Hf3ZrSe2S2Te4 (Cm)

This crystal was derived from Hf3ZrSe4Te4 (Cm; itself made from HfSe2 by substitution) by replacing 50% of the Se by S in an ordered pattern.

Structure relaxed by PBE+D3(BJ) in the program VASP. Also run on that structure: rSCAN (VASP).

Computing times, on virtual CPUs of a shared server
Method | k-points | One run
PBE+D3(BJ) (VASP) | 8×5×8 | 3.3 min on 8 CPUs
rSCAN (VASP) | 8×5×8 | 4.5 min on 16 CPUs
One run is the wall time to compute the 12-atom cell from scratch, at fixed geometry with those k-points, plus any analysis of its bands, orbitals and charges, which differs between methods.

The density of states is a broadened average over interpolated bands, and can be 20% or more from the value at the Fermi level itself. The formation energy's elemental references include the S8 molecule.

The crystal is monoclinic (Cm). Its primitive cell in POSCAR format:
Hf3ZrSe2S2Te4
1.0
0 3.7576 0
-1.5984 0 6.3265
13.1941 -1.8788 0.012
S Se Zr Te Hf
2 2 1 4 3
Direct
0.4384 0.7727 0.8767
0.698 0.0235 0.3961
0.8117 0.4723 0.6233
0.9329 0.2814 0.8657
0.9896 0.9937 0.9793
0.3244 0.9809 0.6489
0.5647 0.2361 0.1295
0.0671 0.7434 0.1341
0.1787 0.505 0.3574
0.4927 0.5054 0.9853
0.251 0.2389 0.5019
0.7509 0.7467 0.5017

Formation energy (eV/atom): PBE+D3(BJ) gives −1.156
Volume per atom (Å³): PBE+D3(BJ) gives 26.14
Density of states within 0.4 eV of E_F (states/eV per atom): PBE+D3(BJ) gives 0.22, rSCAN gives 0.16

It has no band gap in PBE+D3(BJ), and the states at the Fermi level are mainly Hf d and Te p.